Relaxed structures: MnFe3Ni

Films of MnFe3Ni with (110) faces were cut to different thicknesses. Each has the bulk's composition, and bare surfaces. The in-plane lattice was held at the bulk's, and all atoms relaxed.

MnFe3Ni (I4mm), spin-polarized, relaxed in PBEsol:
{"group": "I4mm", "cell": {"a": 2.781, "c": 14.009}, "sites": [["Fe", "2a", 0, 0, 0.4007], ["Fe", "2a", 0, 0, 0.5974], ["Fe", "2a", 0, 0, 0.8013], ["Mn", "2a", 0, 0, 0.0004], ["Ni", "2a", 0, 0, 0.2003]]}

The (110) surface of MnFe3Ni (I4mm), 3.9 Å film, spin-polarized, relaxed in PBEsol (doubtful):
10
Lattice="7.2749 0.0001 0 -1.0633 3.7868 0 0 0 14.9667" pbc="T T F"
Fe 4.873 3.411 6.253
Fe 1.321 0.371 6.507
Fe 2.14 2.644 6.579
Ni 4.168 1.17 6.665
Mn 6.664 1.871 6.686
Ni 3.636 3.064 8.301
Mn 6.133 3.765 8.28
Fe 2.672 0.75 8.388
Fe 0.789 2.264 8.46
Fe 5.405 1.518 8.714

The (110) surface of MnFe3Ni (I4mm), 3.9 Å film, spin-polarized, relaxed in r2SCAN (doubtful):
10
Lattice="7.7548 0.093 0 -1.0852 3.8645 0 0 0 14.9667" pbc="T T F"
Fe 2.429 2.767 6.266
Mn 7.185 2.017 6.474
Fe 5.031 3.497 6.527
Ni 4.224 1.186 6.634
Fe 1.682 0.472 6.722
Fe 1.14 2.405 8.245
Ni 3.682 3.119 8.333
Fe 5.573 1.565 8.44
Mn 6.642 3.95 8.493
Fe 2.972 0.834 8.701

The (110) surface of MnFe3Ni (I4mm), 5.9 Å film, spin-polarized, relaxed in PBEsol (doubtful):
15
Lattice="7.2749 0.0001 0 -1.0633 3.7868 0 0 0 16.9334" pbc="T T F"
Fe 4.887 3.415 6.396
Fe 1.325 0.372 6.53
Fe 2.168 2.651 6.459
Ni 4.053 1.138 6.555
Mn 6.738 1.892 6.677
Fe 2.669 0.75 8.467
Fe 5.34 1.5 8.467
Fe 0.904 2.296 8.467
Ni 3.536 3.036 8.467
Mn 6.176 3.777 8.467
Mn 6.738 1.892 10.256
Fe 1.325 0.372 10.403
Ni 4.053 1.138 10.378
Fe 2.168 2.651 10.475
Fe 4.887 3.415 10.537

The (110) surface of MnFe3Ni (I4mm), 5.9 Å film, spin-polarized, relaxed in r2SCAN (doubtful):
15
Lattice="7.7548 0.093 0 -1.0852 3.8645 0 0 0 16.9334" pbc="T T F"
Fe 1.587 0.446 6.383
Mn -0.505 1.943 6.434
Fe 2.385 2.754 6.442
Fe 5.048 3.502 6.533
Ni 4.27 1.199 6.664
Mn 0.067 0.019 8.467
Fe 2.816 0.791 8.467
Fe 5.736 1.611 8.467
Fe 1.024 2.372 8.467
Ni 3.72 3.129 8.467
Ni 4.27 1.199 10.27
Fe 5.048 3.502 10.401
Mn -0.505 1.943 10.499
Fe 2.385 2.754 10.491
Fe 1.587 0.446 10.551

The (110) surface of MnFe3Ni (I4mm), 7.9 Å film, spin-polarized, relaxed in PBEsol:
20
Lattice="7.2749 0.0001 0 -1.0633 3.7868 0 0 0 18.9001" pbc="T T F"
Fe 2.148 2.646 6.44
Mn -0.488 1.906 6.532
Fe 4.861 3.408 6.468
Fe 1.321 0.371 6.563
Ni 4.047 1.136 6.604
Fe 2.67 0.75 8.46
Fe 5.432 1.525 8.468
Fe 0.82 2.273 8.474
Ni 3.508 3.028 8.457
Mn 6.206 3.785 8.466
Fe 1.352 0.38 10.426
Ni 4.04 1.134 10.443
Mn 6.737 1.892 10.434
Fe 2.138 2.643 10.44
Fe 4.901 3.419 10.432
Fe 0.789 2.264 12.337
Ni 3.515 3.03 12.296
Mn 0.044 0.012 12.368
Fe 5.393 1.514 12.432
Fe 2.68 0.753 12.46

The (110) surface of MnFe3Ni (I4mm), 7.9 Å film, spin-polarized, relaxed in r2SCAN (doubtful):
20
Lattice="7.7548 0.093 0 -1.0852 3.8645 0 0 0 18.9001" pbc="T T F"
Fe 1.609 0.452 6.448
Mn 7.158 2.01 6.361
Fe 2.448 2.772 6.35
Fe 5.021 3.495 6.532
Ni 4.287 1.204 6.653
Fe 1.035 2.375 8.287
Mn 0.039 0.011 8.416
Fe 2.846 0.799 8.466
Fe 5.719 1.606 8.472
Ni 3.727 3.131 8.484
Ni 4.269 1.199 10.416
Fe 2.303 2.731 10.434
Fe 5.177 3.538 10.428
Mn -0.503 1.943 10.484
Fe 1.577 0.443 10.613
Ni 3.745 3.136 12.247
Fe 5.564 1.562 12.368
Fe 2.991 0.84 12.55
Fe 1.067 2.384 12.453
Mn 6.616 3.942 12.54
